Relaxed structures: Pb2Sn2HgTe5

In Pb2Sn2HgTe5, every Hg atom was replaced by Mg, Zn or Cd. Each began in the structure of Pb2Sn2HgTe5, and the atoms and the lattice relaxed within its symmetry.

Pb2Sn2HgTe5 (Cm), relaxed in r2SCAN+SOC (our DFT code):
{"group": "Cm", "cell": {"a": 8.027, "b": 4.569, "c": 18.39, "beta": 92.64}, "sites": [["Hg", "2a", 0.3225, 0.5, 0.4055], ["Pb", "2a", 0.0217, 0, 0.0017], ["Pb", "2a", 0.414, 0, 0.2085], ["Sn", "2a", 0.1314, 0.5, 0.7996], ["Sn", "2a", 0.2473, 0, 0.6015], ["Te", "2a", 0.0705, 0, 0.3106], ["Te", "2a", 0.0932, 0.5, 0.5097], ["Te", "2a", 0.2015, 0.5, 0.1045], ["Te", "2a", 0.3376, 0, 0.8987], ["Te", "2a", 0.4711, 0.5, 0.7041]]}

Pb2Sn2HgTe5 (Cm), relaxed in LDA (CP2K):
{"group": "Cm", "cell": {"a": 7.682, "b": 4.438, "c": 18.012, "beta": 95.17}, "sites": [["Hg", "2a", 0.1725, 0, 0.5934], ["Pb", "2a", 0.0741, 0.5, 0.7879], ["Pb", "2a", 0.4722, 0.5, 0.9955], ["Sn", "2a", 0.2656, 0.5, 0.4015], ["Sn", "2a", 0.3682, 0, 0.2009], ["Te", "2a", 0.049, 0, 0.2984], ["Te", "2a", 0.1659, 0.5, 0.101], ["Te", "2a", 0.2843, 0, 0.8942], ["Te", "2a", 0.3985, 0.5, 0.6871], ["Te", "2a", 0.4391, 0, 0.4957]]}

Pb2Sn2MgTe5 (R3m), relaxed in r2SCAN (our DFT code):
{"group": "R3m", "cell": {"a": 4.494, "c": 55.285}, "sites": [["Mg", "3a", 0, 0, 0.1683], ["Pb", "3a", 0, 0, 0.5661], ["Pb", "3a", 0, 0, 0.9696], ["Sn", "3a", 0, 0, 0.3715], ["Sn", "3a", 0, 0, 0.7712], ["Te", "3a", 0, 0, 0.0706], ["Te", "3a", 0, 0, 0.2671], ["Te", "3a", 0, 0, 0.4712], ["Te", "3a", 0, 0, 0.671], ["Te", "3a", 0, 0, 0.8625]]}

Pb2Sn2MgTe5 (R3m), relaxed in PBEsol (our DFT code):
{"group": "R3m", "cell": {"a": 4.444, "c": 54.45}, "sites": [["Mg", "3a", 0, 0, 0.1678], ["Pb", "3a", 0, 0, 0.5658], ["Pb", "3a", 0, 0, 0.9693], ["Sn", "3a", 0, 0, 0.3713], ["Sn", "3a", 0, 0, 0.771], ["Te", "3a", 0, 0, 0.0709], ["Te", "3a", 0, 0, 0.2675], ["Te", "3a", 0, 0, 0.4715], ["Te", "3a", 0, 0, 0.6713], ["Te", "3a", 0, 0, 0.8629]]}

Pb2Sn2MgTe5 (R3m), relaxed in r2SCAN+SOC (our DFT code):
{"group": "R3m", "cell": {"a": 4.49, "c": 55.594}, "sites": [["Mg", "3a", 0, 0, 0.17], ["Pb", "3a", 0, 0, 0.5672], ["Pb", "3a", 0, 0, 0.9707], ["Sn", "3a", 0, 0, 0.3722], ["Sn", "3a", 0, 0, 0.7718], ["Te", "3a", 0, 0, 0.0696], ["Te", "3a", 0, 0, 0.2664], ["Te", "3a", 0, 0, 0.4699], ["Te", "3a", 0, 0, 0.6702], ["Te", "3a", 0, 0, 0.8612]]}

Pb2Sn2MgTe5 (R3m), relaxed in HSE06 (VASP):
{"group": "R3m", "cell": {"a": 4.482, "c": 55.004}, "sites": [["Mg", "3a", 0, 0, 0.743], ["Pb", "3a", 0, 0, 0.3452], ["Pb", "3a", 0, 0, 0.9417], ["Sn", "3a", 0, 0, 0.14], ["Sn", "3a", 0, 0, 0.5398], ["Te", "3a", 0, 0, 0.0488], ["Te", "3a", 0, 0, 0.2402], ["Te", "3a", 0, 0, 0.4397], ["Te", "3a", 0, 0, 0.6441], ["Te", "3a", 0, 0, 0.8403]]}

Pb2Sn2MgTe5 (R3m), relaxed in LDA (CP2K):
{"group": "R3m", "cell": {"a": 4.412, "c": 53.926}, "sites": [["Mg", "3a", 0, 0, 0.1683], ["Pb", "3a", 0, 0, 0.5665], ["Pb", "3a", 0, 0, 0.9691], ["Sn", "3a", 0, 0, 0.3707], ["Sn", "3a", 0, 0, 0.7707], ["Te", "3a", 0, 0, 0.0704], ["Te", "3a", 0, 0, 0.2676], ["Te", "3a", 0, 0, 0.4711], ["Te", "3a", 0, 0, 0.6705], ["Te", "3a", 0, 0, 0.8642]]}

Pb2Sn2ZnTe5 (P3m1), relaxed in PBEsol (our DFT code):
{"group": "P3m1", "cell": {"a": 4.441, "c": 18.69}, "sites": [["Pb", "1a", 0, 0, 0.9975], ["Pb", "1b", "1/3", "2/3", 0.2054], ["Sn", "1b", "1/3", "2/3", 0.5987], ["Sn", "1c", "2/3", "1/3", 0.7959], ["Te", "1a", 0, 0, 0.3283], ["Te", "1a", 0, 0, 0.7093], ["Te", "1b", "1/3", "2/3", 0.9052], ["Te", "1c", "2/3", "1/3", 0.114], ["Te", "1c", "2/3", "1/3", 0.515], ["Zn", "1c", "2/3", "1/3", 0.3752]]}

Pb2Sn2ZnTe5 (P3m1), relaxed in r2SCAN+SOC (our DFT code):
{"group": "P3m1", "cell": {"a": 4.48, "c": 19.277}, "sites": [["Pb", "1b", "1/3", "2/3", 0.0058], ["Pb", "1c", "2/3", "1/3", 0.7966], ["Sn", "1a", 0, 0, 0.2066], ["Sn", "1c", "2/3", "1/3", 0.4046], ["Te", "1a", 0, 0, 0.485], ["Te", "1a", 0, 0, 0.8836], ["Te", "1b", "1/3", "2/3", 0.2893], ["Te", "1b", "1/3", "2/3", 0.6668], ["Te", "1c", "2/3", "1/3", 0.0937], ["Zn", "1a", 0, 0, 0.6236]]}

Pb2Sn2ZnTe5 (P3m1), relaxed in HSE06 (VASP):
{"group": "P3m1", "cell": {"a": 4.48, "c": 19.153}, "sites": [["Pb", "1b", "1/3", "2/3", 0.0051], ["Pb", "1c", "2/3", "1/3", 0.7963], ["Sn", "1a", 0, 0, 0.2058], ["Sn", "1c", "2/3", "1/3", 0.4032], ["Te", "1a", 0, 0, 0.4844], ["Te", "1a", 0, 0, 0.8843], ["Te", "1b", "1/3", "2/3", 0.2898], ["Te", "1b", "1/3", "2/3", 0.6696], ["Te", "1c", "2/3", "1/3", 0.0938], ["Zn", "1a", 0, 0, 0.6232]]}

Pb2Sn2ZnTe5 (P3m1), relaxed in LDA (CP2K):
{"group": "P3m1", "cell": {"a": 4.396, "c": 18.581}, "sites": [["Pb", "1a", 0, 0, 0.9978], ["Pb", "1b", "1/3", "2/3", 0.2037], ["Sn", "1b", "1/3", "2/3", 0.5975], ["Sn", "1c", "2/3", "1/3", 0.7964], ["Te", "1a", 0, 0, 0.3277], ["Te", "1a", 0, 0, 0.7104], ["Te", "1b", "1/3", "2/3", 0.908], ["Te", "1c", "2/3", "1/3", 0.1148], ["Te", "1c", "2/3", "1/3", 0.5144], ["Zn", "1c", "2/3", "1/3", 0.3738]]}

Pb2Sn2CdTe5 (P3m1), relaxed in PBEsol (our DFT code):
{"group": "P3m1", "cell": {"a": 4.5, "c": 18.844}, "sites": [["Cd", "1a", 0, 0, 0.6228], ["Pb", "1b", "1/3", "2/3", 0.0043], ["Pb", "1c", "2/3", "1/3", 0.8013], ["Sn", "1a", 0, 0, 0.2015], ["Sn", "1c", "2/3", "1/3", 0.3942], ["Te", "1a", 0, 0, 0.4756], ["Te", "1a", 0, 0, 0.8909], ["Te", "1b", "1/3", "2/3", 0.2863], ["Te", "1b", "1/3", "2/3", 0.6841], ["Te", "1c", "2/3", "1/3", 0.0947]]}

Pb2Sn2CdTe5 (P3m1), relaxed in r2SCAN+SOC (our DFT code):
{"group": "P3m1", "cell": {"a": 4.552, "c": 19.342}, "sites": [["Cd", "1a", 0, 0, 0.6226], ["Pb", "1b", "1/3", "2/3", 0.0071], ["Pb", "1c", "2/3", "1/3", 0.8029], ["Sn", "1a", 0, 0, 0.2038], ["Sn", "1c", "2/3", "1/3", 0.3973], ["Te", "1a", 0, 0, 0.4758], ["Te", "1a", 0, 0, 0.8884], ["Te", "1b", "1/3", "2/3", 0.2849], ["Te", "1b", "1/3", "2/3", 0.6793], ["Te", "1c", "2/3", "1/3", 0.0934]]}

Pb2Sn2CdTe5 (P3m1), relaxed in HSE06 (VASP):
{"group": "P3m1", "cell": {"a": 4.545, "c": 19.244}, "sites": [["Cd", "1a", 0, 0, 0.6221], ["Pb", "1b", "1/3", "2/3", 0.0065], ["Pb", "1c", "2/3", "1/3", 0.8025], ["Sn", "1a", 0, 0, 0.2032], ["Sn", "1c", "2/3", "1/3", 0.3962], ["Te", "1a", 0, 0, 0.4756], ["Te", "1a", 0, 0, 0.889], ["Te", "1b", "1/3", "2/3", 0.2857], ["Te", "1b", "1/3", "2/3", 0.6815], ["Te", "1c", "2/3", "1/3", 0.0936]]}

Pb2Sn2CdTe5 (P3m1), relaxed in BLYP (SIESTA):
{"group": "P3m1", "cell": {"a": 4.698, "c": 20.104}, "sites": [["Cd", "1a", 0, 0, 0.6231], ["Pb", "1b", "1/3", "2/3", 0.0061], ["Pb", "1c", "2/3", "1/3", 0.8021], ["Sn", "1a", 0, 0, 0.2053], ["Sn", "1c", "2/3", "1/3", 0.4017], ["Te", "1a", 0, 0, 0.4784], ["Te", "1a", 0, 0, 0.8859], ["Te", "1b", "1/3", "2/3", 0.2851], ["Te", "1b", "1/3", "2/3", 0.6779], ["Te", "1c", "2/3", "1/3", 0.09]]}

Pb2Sn2CdTe5 (P3m1), relaxed in LDA (CP2K):
{"group": "P3m1", "cell": {"a": 4.456, "c": 18.738}, "sites": [["Cd", "1c", "2/3", "1/3", 0.3759], ["Pb", "1a", 0, 0, 0.9962], ["Pb", "1b", "1/3", "2/3", 0.1971], ["Sn", "1b", "1/3", "2/3", 0.6049], ["Sn", "1c", "2/3", "1/3", 0.7992], ["Te", "1a", 0, 0, 0.3145], ["Te", "1a", 0, 0, 0.7149], ["Te", "1b", "1/3", "2/3", 0.9081], ["Te", "1c", "2/3", "1/3", 0.1097], ["Te", "1c", "2/3", "1/3", 0.524]]}
